Relaxed structures: PdNi2Zn3

Films of PdNi2Zn3 with (110) faces were cut to different thicknesses. Each has the bulk's composition, and bare surfaces. The in-plane lattice was held at the bulk's, and all atoms relaxed.

PdNi2Zn3 (P4/mmm), relaxed in r2SCAN:
{"group": "P4/mmm", "cell": {"a": 2.779, "c": 9.609}, "sites": [["Ni", "2g", 0, 0, 0.3424], ["Pd", "1a", 0, 0, 0], ["Zn", "1d", 0.5, 0.5, 0.5], ["Zn", "2h", 0.5, 0.5, 0.1831]]}

PdNi2Zn3 (P4/mmm), relaxed in PBEsol:
{"group": "P4/mmm", "cell": {"a": 2.758, "c": 9.653}, "sites": [["Ni", "2g", 0, 0, 0.3421], ["Pd", "1a", 0, 0, 0], ["Zn", "1d", 0.5, 0.5, 0.5], ["Zn", "2h", 0.5, 0.5, 0.1823]]}

The (110) surface of PdNi2Zn3 (P4/mmm), 3.9 Å film, relaxed in r2SCAN:
12
Lattice="9.6099 0 0 0 3.93 0 0 0 14.953" pbc="T T F"
Zn 4.805 0 6.288
Zn 1.703 0 6.373
Zn 7.906 0 6.373
Pd 0 1.965 6.509
Ni 3.295 1.965 6.771
Ni 6.315 1.965 6.771
Ni 3.295 0 8.182
Ni 6.315 0 8.182
Pd 0 0 8.444
Zn 1.703 1.965 8.58
Zn 7.906 1.965 8.58
Zn 4.805 1.965 8.665

The (110) surface of PdNi2Zn3 (P4/mmm), 3.9 Å film, relaxed in PBEsol:
12
Lattice="9.6528 0 0 0 3.9001 0 0 0 14.953" pbc="T T F"
Zn 4.826 0 6.305
Zn 1.704 0 6.375
Zn 7.949 0 6.375
Pd 0 1.95 6.521
Ni 3.298 1.95 6.771
Ni 6.355 1.95 6.771
Ni 3.298 0 8.182
Ni 6.355 0 8.182
Pd 0 0 8.432
Zn 1.704 1.95 8.578
Zn 4.826 1.95 8.648
Zn 7.949 1.95 8.578

The (110) surface of PdNi2Zn3 (P4/mmm), 5.9 Å film, relaxed in r2SCAN:
18
Lattice="9.6099 0 0 0 3.93 0 0 0 16.9061" pbc="T T F"
Zn 1.749 0 6.404
Zn 7.861 0 6.404
Pd 0 1.965 6.429
Zn 4.805 0 6.498
Ni 3.247 1.965 6.688
Ni 6.363 1.965 6.688
Pd 0 0 8.453
Ni 3.206 0 8.453
Ni 6.403 0 8.453
Zn 1.642 1.965 8.453
Zn 4.805 1.965 8.453
Zn 7.967 1.965 8.453
Ni 3.247 1.965 10.219
Ni 6.363 1.965 10.219
Zn 4.805 0 10.408
Zn 1.749 0 10.502
Zn 7.861 0 10.502
Pd 0 1.965 10.477

The (110) surface of PdNi2Zn3 (P4/mmm), 5.9 Å film, relaxed in PBEsol:
18
Lattice="9.6528 0 0 0 3.9001 0 0 0 16.9061" pbc="T T F"
Zn 1.747 0 6.412
Zn 7.906 0 6.412
Pd 0 1.95 6.449
Zn 4.826 0 6.513
Ni 3.255 1.95 6.702
Ni 6.398 1.95 6.702
Pd 0 0 8.453
Ni 3.213 0 8.453
Ni 6.44 0 8.453
Zn 1.645 1.95 8.453
Zn 4.826 1.95 8.453
Zn 8.008 1.95 8.453
Ni 3.255 1.95 10.204
Ni 6.398 1.95 10.204
Zn 4.826 0 10.393
Zn 1.747 0 10.494
Zn 7.906 0 10.494
Pd 0 1.95 10.457

The (110) surface of PdNi2Zn3 (P4/mmm), 7.8 Å film, relaxed in r2SCAN:
24
Lattice="9.6099 0 0 0 3.93 0 0 0 18.8591" pbc="T T F"
Zn 1.768 0 6.404
Zn 7.842 0 6.404
Pd 0 1.965 6.41
Zn 4.805 0 6.477
Ni 3.315 1.965 6.676
Ni 6.295 1.965 6.676
Pd 0 0 8.401
Ni 3.227 0 8.438
Ni 6.383 0 8.438
Zn 1.695 1.965 8.447
Zn 7.915 1.965 8.447
Zn 4.805 1.965 8.538
Zn 4.805 0 10.321
Zn 1.695 0 10.412
Zn 7.915 0 10.412
Ni 3.227 1.965 10.421
Ni 6.383 1.965 10.421
Pd 0 1.965 10.458
Ni 3.315 0 12.183
Ni 6.295 0 12.183
Pd 0 0 12.449
Zn 4.805 1.965 12.382
Zn 1.768 1.965 12.455
Zn 7.842 1.965 12.455

The (110) surface of PdNi2Zn3 (P4/mmm), 7.8 Å film, relaxed in PBEsol:
24
Lattice="9.6528 0 0 0 3.9001 0 0 0 18.8591" pbc="T T F"
Zn 1.767 0 6.421
Zn 7.886 0 6.421
Pd 0 1.95 6.442
Zn 4.826 0 6.491
Ni 3.325 1.95 6.7
Ni 6.328 1.95 6.7
Pd 0 0 8.41
Ni 3.24 0 8.441
Ni 6.413 0 8.441
Zn 1.697 1.95 8.455
Zn 4.826 1.95 8.547
Zn 7.956 1.95 8.455
Zn 4.826 0 10.312
Zn 1.697 0 10.404
Zn 7.956 0 10.404
Pd 0 1.95 10.449
Ni 3.24 1.95 10.418
Ni 6.413 1.95 10.418
Ni 3.325 0 12.159
Ni 6.328 0 12.159
Pd 0 0 12.417
Zn 1.767 1.95 12.438
Zn 4.826 1.95 12.368
Zn 7.886 1.95 12.438
